Relaxed structures: NiCu

Films of NiCu with (11-20) faces were cut to different thicknesses. Each has the bulk's composition, and bare surfaces. The in-plane lattice was held at the bulk's, and all atoms relaxed.

The (11-20) surface of NiCu (P-6m2), 4.9 Å film, spin-polarized, relaxed in PBEsol (Quantum ESPRESSO):
8
Lattice="4.0937 0 0 0 4.2687 0 0 0 16.7014" pbc="T T F"
Cu 0 2.11 6.539
Ni 2.047 0.754 6.656
Ni 2.047 2.861 7.692
Cu 0 4.235 7.682
Ni 2.047 0.727 9.01
Cu 0 2.101 9.019
Ni 2.047 2.888 10.045
Cu 0 4.244 10.163

The (11-20) surface of NiCu (P-6m2), 6.2 Å film, spin-polarized, relaxed in PBEsol (Quantum ESPRESSO):
10
Lattice="4.0937 0 0 0 4.2687 0 0 0 17.9351" pbc="T T F"
Cu 0 2.12 6.518
Ni 2.047 0.752 6.641
Ni 2.047 2.857 7.714
Cu 0 4.244 7.682
Ni 2.047 0.693 8.968
Cu 0 2.128 8.968
Ni 2.047 2.857 10.221
Cu 0 4.244 10.254
Ni 2.047 0.752 11.294
Cu 0 2.12 11.417

The (11-20) surface of NiCu (P-6m2), 7.4 Å film, spin-polarized, relaxed in PBEsol (Quantum ESPRESSO):
12
Lattice="4.0937 0 0 0 4.2687 0 0 0 19.1689" pbc="T T F"
Cu 0 2.121 6.52
Ni 2.047 0.76 6.649
Ni 2.047 2.864 7.737
Cu 0 4.241 7.675
Ni 2.047 0.699 8.975
Cu 0 2.121 8.972
Ni 2.047 2.833 10.194
Cu 0 4.255 10.197
Ni 2.047 0.73 11.431
Cu 0 2.107 11.494
Ni 2.047 2.895 12.52
Cu 0 4.255 12.649

The (11-20) surface of NiCu (P-6m2), 8.6 Å film, spin-polarized, relaxed in PBEsol (Quantum ESPRESSO):
14
Lattice="4.0937 0 0 0 4.2687 0 0 0 20.4027" pbc="T T F"
Cu 0 2.121 6.515
Ni 2.047 0.764 6.649
Ni 2.047 2.865 7.726
Cu 0 4.243 7.666
Ni 2.047 0.7 8.988
Cu 0 2.123 8.961
Ni 2.047 2.839 10.201
Cu 0 4.256 10.201
Ni 2.047 0.7 11.415
Cu 0 2.123 11.441
Ni 2.047 2.865 12.677
Cu 0 4.243 12.737
Ni 2.047 0.764 13.753
Cu 0 2.121 13.887
